Ca2GeS3 (C2/c)

This crystal was modelled from Sr2SnS3 (C2/c) by replacing Sn by Ge, then replacing Sr by Ca.

Method
Structure relaxed by r2SCAN in the program VASP. Also run on that structure: the hybrid HSE06 (our DFT code). Relaxed separately: PBEsol (VASP) and the machine-learned potential SevenNet-l3i5.

Computing times, on virtual CPUs of a shared AMD EPYC server
Method | k-points | One run
r2SCAN (VASP) | 5×5×3 | not given
PBEsol (VASP) | 5×5×3 | not given
rSCAN (VASP) | 5×5×3 | not given
HSE06 (our DFT code) | 3×3×2 | 63 s on 1 CPU
HSE03 (our DFT code) | 3×3×2 | 70 s on 1 CPU
SevenNet-l3i5 | n/a | under 1 s on 1 CPU
One run is the wall time to compute the 12-atom cell from scratch, at fixed geometry with those k-points, plus any analysis of its bands, orbitals and charges, which differs between methods.

The formation energy's elemental references include the S8 molecule. Optical values are for the mean permittivity over polarisations, from direct transitions, broadened by 0.1 eV or more, and lack excitons, local fields and phonons. They have a k-mesh of their own (8×8×4), which can leave them a few per cent off. For HSE06 they come from the transitions of r2SCAN, all moved by the difference between the direct gaps, which can jump by a few tenths of an eV where that gap changes its k-point or its bands. The onset of absorption is not the band gap. In tests on known crystals, it was typically 23% too low in PBEsol and 8% too low in r2SCAN, but 9% too high with the hybrid HSE06. In tests on transparent crystals, the index at 589 nm was typically 11% too high in PBEsol and 6% too high in r2SCAN, and 3 or 4% off with the hybrid HSE06. In tests on known crystals, the index and extinction at 193 nm were typically 0.1 off, and at times 0.6. A method whose gap is too narrow can find absorption in a crystal that is really transparent at that wavelength.

Structure
The crystal is monoclinic, C2/c (No. 15), with a = 12.635 Å, b = 5.676 Å, c = 7.982 Å, β = 108.4°. Its sites are S 4e (0, 0.052, 3/4), 8f (0.1642, 0.499, 0.082); Ca 8f (0.1674, 0.001, 0.584); Ge 4e (0, 0.524, 1/4). Ca has 6 S at 2.84 to 2.85 Å; Ge has 5 S at 2.40 to 2.81 Å.

Stability
At 0 K, PBEsol finds a vibration that is very soft or unstable, though LDA in our DFT code finds no imaginary vibration at the zone centre.

Properties
Property | r2SCAN | HSE06 | PBEsol | SevenNet-l3i5
Band gap (eV) | 2.51 | 2.91 | 1.91 | n/a
Formation energy (eV/atom) | −1.670 | n/a | −1.534 | −1.464
Volume per atom (Å³) | 22.63 | n/a | 21.73 | 22.87
Onset of strong absorption (10 per μm), in eV | 2.72 | 3.09 | 2.13 | n/a
Reflectance at 589 nm (%) | 24.5 | 22.3 | 36.5 | n/a
Refractive index at 589 nm | 2.96 | 2.79 | 4.02 | n/a
Extinction coefficient at 193 nm | 1.72 | 2.05 | 1.79 | n/a
Harmonic-mean electron mass (m_e) | n/a | n/a | 0.560 | n/a

In r2SCAN the gap is indirect; the valence edge is mainly S p and Ge s; the conduction edge is mainly Ca d.